Relaxed structures: Nb6GaGe

In Nb6GaGe, every Ge atom was replaced by Sn or Bi. Each began in the structure of Nb6GaGe, and the atoms and the lattice relaxed within its symmetry.

Nb6GaGe (Pm-3), relaxed in N12 (VASP):
{"group": "Pm-3", "cell": {"a": 5.121}, "sites": [["Ga", "1a", 0, 0, 0], ["Ge", "1b", 0.5, 0.5, 0.5], ["Nb", "6f", 0, 0.5, 0.2536]]}

Nb6GaGe (Pm-3), relaxed in SCAN (VASP):
{"group": "Pm-3", "cell": {"a": 5.166}, "sites": [["Ga", "1a", 0, 0, 0], ["Ge", "1b", 0.5, 0.5, 0.5], ["Nb", "6f", 0, 0.5, 0.2526]]}

Nb6GaSn (Pm-3), relaxed in r2SCAN (VASP):
{"group": "Pm-3", "cell": {"a": 5.233}, "sites": [["Ga", "1a", 0, 0, 0], ["Nb", "6f", 0, 0.5, 0.2428], ["Sn", "1b", 0.5, 0.5, 0.5]]}

Nb6GaSn (Pm-3), relaxed in N12 (VASP):
{"group": "Pm-3", "cell": {"a": 5.203}, "sites": [["Ga", "1a", 0, 0, 0], ["Nb", "6f", 0, 0.5, 0.2433], ["Sn", "1b", 0.5, 0.5, 0.5]]}

Nb6GaSn (Pm-3), relaxed in SCAN (VASP):
{"group": "Pm-3", "cell": {"a": 5.246}, "sites": [["Ga", "1a", 0, 0, 0], ["Nb", "6f", 0, 0.5, 0.2465], ["Sn", "1b", 0.5, 0.5, 0.5]]}

Nb6GaBi (Pm-3), relaxed in r2SCAN (VASP):
{"group": "Pm-3", "cell": {"a": 5.266}, "sites": [["Bi", "1b", 0.5, 0.5, 0.5], ["Ga", "1a", 0, 0, 0], ["Nb", "6f", 0, 0.5, 0.2416]]}

Nb6GaBi (Pm-3), relaxed in N12 (VASP):
{"group": "Pm-3", "cell": {"a": 5.235}, "sites": [["Bi", "1b", 0.5, 0.5, 0.5], ["Ga", "1a", 0, 0, 0], ["Nb", "6f", 0, 0.5, 0.2427]]}

Nb6GaBi (Pm-3), relaxed in SCAN (VASP):
{"group": "Pm-3", "cell": {"a": 5.277}, "sites": [["Bi", "1b", 0.5, 0.5, 0.5], ["Ga", "1a", 0, 0, 0], ["Nb", "6f", 0, 0.5, 0.2439]]}

Nb6GaSn (Pm-3), held on the lattice of Nb6GaGe, relaxed in r2SCAN (VASP):
{"group": "Pm-3", "cell": {"a": 5.152}, "sites": [["Ga", "1a", 0, 0, 0], ["Nb", "6f", 0, 0.5, 0.2423], ["Sn", "1b", 0.5, 0.5, 0.5]]}

Nb6GaSn (Pm-3), held on the lattice of Nb6GaGe, relaxed in PBEsol (GPAW):
{"group": "Pm-3", "cell": {"a": 5.11}, "sites": [["Ga", "1a", 0, 0, 0], ["Nb", "6f", 0, 0.5, 0.2425], ["Sn", "1b", 0.5, 0.5, 0.5]]}

Nb6GaSn (Pm-3), held on the lattice of Nb6GaGe, relaxed in N12 (VASP):
{"group": "Pm-3", "cell": {"a": 5.121}, "sites": [["Ga", "1a", 0, 0, 0], ["Nb", "6f", 0, 0.5, 0.2431], ["Sn", "1b", 0.5, 0.5, 0.5]]}

Nb6GaSn (Pm-3), held on the lattice of Nb6GaGe, relaxed in SCAN (VASP):
{"group": "Pm-3", "cell": {"a": 5.165}, "sites": [["Ga", "1a", 0, 0, 0], ["Nb", "6f", 0, 0.5, 0.2458], ["Sn", "1b", 0.5, 0.5, 0.5]]}
